Ba4NiNbO8 (Cmmm)

The starting structure is that of Sr4CoNbO8 (Cmmm), with Co replaced by Ni, and Sr replaced by Ba.

VASP relaxed the atoms and the lattice in PBE+U, with PBE PAW potentials (O, Ni_pv, Nb_pv, Ba_sv_GW), a 520 eV cutoff, Gaussian smearing of 0.05 eV, U = 6.2 eV on Ni d and 4×4×4 k-points along the computed cell's own vectors. r2SCAN was run once at that geometry, with no U, from the same starting spins. The spins are collinear and spin–orbit coupling is left out, so no moment has an orbital part. An atom's moment is the part within a sphere round it, so the atoms' moments needn't add up to the cell's. In a test, such moments on V to Ni lay typically 0.2 to 0.4 μB from measured ordered moments. In a test, a search of spin orders like the one below ended with antiparallel spins for three in four known antiferromagnets, and with parallel ones for seven in eight ferromagnets.

Computing times, on virtual CPUs of a shared Intel Xeon server
Method | k-points | Work | Runs | Total CPU time
PBE+U (VASP) | 4×4×4 | 1 cell of 14 atoms, relaxed | 18 | 20 h
r2SCAN (VASP) | 4×4×4 | 1 cell of 14 atoms, fixed geometry | 1 | 31 min
A total includes any relaxation, mostly from another method's geometry, and further runs for band edges, spin states, other properties or references, whose cells and meshes can differ.

In a metal, r2SCAN tends to overstate moments. The PBE+U formation energy is against the pure elements, each relaxed by the same method but with no U on Ni. It includes the fitted corrections of Wang et al. (2021) that the Materials Project uses: −0.687 eV for each O and −2.541 eV for each Ni. In a test on known compounds, such values lay typically 0.05 eV per atom from measured enthalpies, and over 0.18 in one case of ten. It doesn't show whether the crystal is stable against other compounds.

The crystal is orthorhombic (Cmmm). Its 14-atom cell in JSON:
{"lattice_angstrom": [[2.903, -6.6432, 0.0], [2.903, 6.6432, 0.0], [0.0, 0.0, 5.7924]], "species": ["O", "O", "O", "O", "O", "O", "O", "O", "Ni", "Nb", "Ba", "Ba", "Ba", "Ba"], "fractional": [[0.8476, 0.1524, 0.0], [0.3455, 0.6545, 0.5], [0.6545, 0.3455, 0.5], [0.1524, 0.8476, 0.0], [0.7448, 0.7448, 0.746], [0.2552, 0.2552, 0.254], [0.2552, 0.2552, 0.746], [0.7448, 0.7448, 0.254], [0.0, 0.0, 0.0], [0.5, 0.5, 0.5], [0.645, 0.355, 0.0], [0.1424, 0.8576, 0.5], [0.8576, 0.1424, 0.5], [0.355, 0.645, 0.0]]}

Spin moments in μB, in the same order of atoms:
PBE+U: −0.17 0.00 0.00 −0.17 −0.02 −0.02 −0.02 −0.02 1.49 0.03 −0.01 0.00 0.00 −0.01
r2SCAN: −0.10 0.00 0.00 −0.10 0.03 0.03 0.03 0.03 1.09 0.04 0.00 0.00 0.00 0.00

Property | Method and value
Net spin moment of the 14-atom cell | PBE+U gives 1.00 μB, r2SCAN gives 1.00 μB
Formation energy | PBE+U gives −2.813 eV/atom
Volume | PBE+U gives 15.96 Å³ per atom

In PBE+U the state given has parallel spins, and no gap or one of under 0.1 eV. Its spins started with sizes of 1 μB on Ni and 0.6 μB on Nb. The crystal was first relaxed from a start with parallel spins, and two other patterns of signs were then tried at that geometry. The first state is the one given. The nearest other had antiparallel spins that cancel, and lay within 1 meV per atom of Ni of it, above or below. So small a difference leaves the true order open. The relaxation kept the symmetry of the atoms and their starting spins. Any distortions of under 0.02 Å were then averaged out.